Relaxed structures: CaPdGe

Films of CaPdGe with (010) faces were cut to different thicknesses. Each has the bulk's composition, and bare surfaces. Indices refer to the conventional cell of the ordered crystal (P21/c). The in-plane lattice was held at the bulk's, and all atoms relaxed.

CaPdGe (P21/c), relaxed in r2SCAN+rVV10:
{"group": "P2_1/c", "cell": {"a": 5.982, "b": 5.738, "c": 7.89, "beta": 116.2}, "sites": [["Ca", "4e", 0.206, 0.6323, 0.8811], ["Ge", "4e", 0.2136, 0.1299, 0.0409], ["Pd", "4e", 0.3927, 0.1057, 0.811]]}

The (010) surface of CaPdGe (P21/c), 5.7 Å film, relaxed in r2SCAN:
12
Lattice="6.0202 0.0205 0 -2.5233 7.0815 0 0 0 17.3596" pbc="T T F"
Ge 2.943 3.318 6.613
Ca 1.943 6.252 6.613
Pd -1.318 4.939 7.053
Ca 1.557 0.874 7.833
Ge 0.672 3.728 7.798
Pd 4.694 2.195 8.077
Pd 0.423 5.725 9.283
Ca 3.306 4.425 9.527
Ge 4.943 0.197 9.561
Pd 2.954 1.409 10.306
Ca 0.195 2.701 10.746
Ge -1.329 6.848 10.747

The (010) surface of CaPdGe (P21/c), 5.7 Å film, relaxed in PBEsol:
12
Lattice="5.9494 0 0 -2.5176 7.0658 0 0 0 17.3596" pbc="T T F"
Ge 2.917 3.299 6.61
Ca 1.886 6.211 6.634
Pd -1.315 4.957 7.105
Ca 1.534 0.865 7.822
Ge 0.651 3.699 7.825
Pd 4.623 2.166 8.065
Pd 0.389 5.699 9.295
Ge 4.885 0.166 9.535
Ca 3.25 4.398 9.538
Pd 2.918 1.425 10.254
Ca 0.17 2.678 10.725
Ge -1.316 6.832 10.75

The (010) surface of CaPdGe (P21/c), 8.6 Å film, relaxed in r2SCAN:
18
Lattice="6.0202 0.0205 0 -2.5233 7.0815 0 0 0 20.2146" pbc="T T F"
Ca 2.018 6.308 6.524
Ge 3.021 3.382 6.556
Pd -1.221 4.988 7.013
Ge 0.741 3.821 7.838
Ca 1.661 0.91 7.936
Pd 4.815 2.199 7.851
Ge 4.876 0.309 9.407
Ca 3.391 4.392 9.443
Pd 0.455 5.809 9.357
Ca 0.106 2.71 10.771
Ge -1.379 6.793 10.808
Pd 3.042 1.293 10.857
Ca 1.836 6.192 12.278
Ge 2.756 3.281 12.377
Pd -1.318 4.903 12.363
Pd 4.718 2.114 13.202
Ca 1.479 0.794 13.69
Ge 0.476 3.72 13.659

The (010) surface of CaPdGe (P21/c), 8.6 Å film, relaxed in PBEsol:
18
Lattice="5.9494 0 0 -2.5176 7.0658 0 0 0 20.2146" pbc="T T F"
Ge 2.981 3.367 6.573
Ca 1.958 6.271 6.57
Pd -1.228 5.006 7.074
Pd 4.728 2.175 7.88
Ge 0.711 3.793 7.862
Ca 1.645 0.906 7.959
Ge 4.829 0.272 9.406
Pd 0.412 5.767 9.388
Ca 3.331 4.355 9.464
Pd 3.02 1.299 10.826
Ca 0.101 2.711 10.751
Ge -1.397 6.794 10.809
Pd -1.296 4.891 12.334
Ca 1.787 6.16 12.256
Ge 2.721 3.273 12.352
Pd 4.659 2.06 13.14
Ca 1.473 0.794 13.645
Ge 0.451 3.699 13.642

The (010) surface of CaPdGe (P21/c), 11.4 Å film, relaxed in r2SCAN:
24
Lattice="6.0202 0.0205 0 -2.5233 7.0815 0 0 0 23.0696" pbc="T T F"
Ge 2.965 3.336 6.518
Ca 1.949 6.253 6.486
Pd -1.259 4.94 6.943
Ca 1.588 0.874 7.882
Pd 4.751 2.177 7.865
Ge 0.676 3.794 7.87
Ge 4.86 0.269 9.372
Ca 3.371 4.392 9.384
Pd 0.423 5.789 9.351
Pd 2.984 1.333 10.672
Ca 0.059 2.698 10.843
Ge -1.386 6.757 10.823
Ge 2.886 3.226 12.247
Ca 1.807 6.249 12.226
Pd -1.288 4.864 12.398
Ca 1.623 0.841 13.686
Pd 4.695 2.258 13.718
Ge 0.589 3.8 13.698
Ge 4.948 0.264 15.2
Ca 3.337 4.425 15.188
Pd 0.479 5.708 15.205
Pd 3.013 1.409 16.127
Ca 0.2 2.702 16.583
Ge -1.307 6.866 16.551

The (010) surface of CaPdGe (P21/c), 11.4 Å film, relaxed in PBEsol:
24
Lattice="5.9494 0 0 -2.5176 7.0658 0 0 0 23.0696" pbc="T T F"
Ge 2.925 3.318 6.568
Ca 1.894 6.215 6.552
Pd -1.262 4.955 7.026
Ca 1.573 0.868 7.92
Pd 4.662 2.155 7.931
Ge 0.653 3.76 7.91
Ge 4.828 0.223 9.39
Ca 3.311 4.363 9.427
Pd 0.387 5.751 9.384
Pd 2.968 1.342 10.65
Ca 0.042 2.695 10.846
Ge -1.391 6.75 10.835
Ge 2.842 3.217 12.234
Ca 1.758 6.228 12.224
Pd -1.266 4.875 12.42
Ca 1.596 0.83 13.643
Pd 4.621 2.218 13.686
Ge 0.595 3.755 13.679
Ca 3.289 4.401 15.149
Pd 0.428 5.688 15.138
Ge 4.886 0.227 15.159
Pd 2.972 1.422 16.043
Ca 0.179 2.682 16.518
Ge -1.309 6.851 16.501

The (010) surface of CaPdGe (P21/c), 11.4 Å film, relaxed in r2SCAN+rVV10:
24
Lattice="5.9815 0.0139 0 -2.5148 7.0744 0 0 0 23.0696" pbc="T T F"
Ge 2.939 3.327 6.544
Ca 1.92 6.24 6.5
Pd -1.252 4.94 6.975
Ca 1.579 0.869 7.899
Pd 4.706 2.17 7.905
Ge 0.67 3.782 7.899
Ge 4.845 0.247 9.383
Ca 3.346 4.382 9.404
Pd 0.411 5.774 9.374
Pd 2.975 1.341 10.662
Ca 0.051 2.698 10.845
Ge -1.388 6.759 10.831
Ge 2.86 3.229 12.239
Ca 1.785 6.242 12.224
Pd -1.273 4.871 12.407
Ca 1.613 0.838 13.666
Pd 4.659 2.244 13.696
Ge 0.597 3.778 13.687
Ge 4.918 0.252 15.171
Ca 3.312 4.413 15.171
Pd 0.457 5.701 15.165
Pd 2.996 1.41 16.094
Ge -1.309 6.857 16.526
Ca 0.186 2.696 16.57
